Crystal record: TiSn2Pt2S10 (P3m1)

This crystal was built from TiSn2Pt2Se10 (P3m1; itself made from SnSe2 by substitution) by replacing Se by S.

Method
Structure relaxed by r2SCAN+rVV10 in the program VASP. Also run on that structure: the hybrid HSE06 (VASP). Relaxed separately: rev-vdW-DF2 (VASP).

Computing times, on virtual CPUs of a shared Intel Xeon server
Method | k-points | One run
r2SCAN+rVV10 (VASP) | 8×8×1 | 15 min on 16 CPUs
rev-vdW-DF2 (VASP) | 8×8×1 | 7.6 min on 8 CPUs
mBEEF (VASP) | 8×8×1 | 9.4 min on 2 CPUs
Hartree-Fock (VASP) | 5×5×1 | 18 min on 16 CPUs
HSE06 (VASP) | 5×5×1 | 10 min on 16 CPUs
One run is the wall time to compute the 15-atom cell from scratch, at fixed geometry with those k-points, plus any analysis of its bands, orbitals and charges, which differs between methods.

Spin-orbit coupling is left out of the properties listed below, though the crystal holds Pt. The formation energy's elemental references include the S8 molecule.

Structure
The crystal is trigonal (P3m1). Its primitive cell in fractional coordinates:
a, b, c = 3.571, 3.571, 27.961 Å; α, β, γ = 90°, 90°, 120°
Ti 0 0 0.9868
S 0.6667 0.3333 0.1411
S 0.3333 0.6667 0.0347
S 0.6667 0.3333 0.3577
S 0.3333 0.6667 0.2481
S 0.6667 0.3333 0.5694
S 0.3333 0.6667 0.4647
S 0.6667 0.3333 0.751
S 0.3333 0.6667 0.6565
S 0.6667 0.3333 0.9387
S 0.3333 0.6667 0.8381
Sn 0 0 0.1946
Sn 0 0 0.4111
Pt 0 0 0.6131
Pt 0 0 0.7944

Ti has 6 S at 2.46 Å; Sn has 6 S at 2.55 Å; Pt has 6 S at 2.39 to 2.40 Å.

Properties
Property | r2SCAN+rVV10 | HSE06 | rev-vdW-DF2
Band gap (eV) | 0.26 | 0.80 | 0.09
Formation energy (eV/atom) | −0.739 | n/a | −0.674
Volume per atom (Å³) | 20.58 | n/a | 20.32

Hartree-Fock typically makes a semiconductor's gap 5.9 eV too wide. Hartree-Fock in the program VASP disagrees on the band gap, giving 6.92 eV.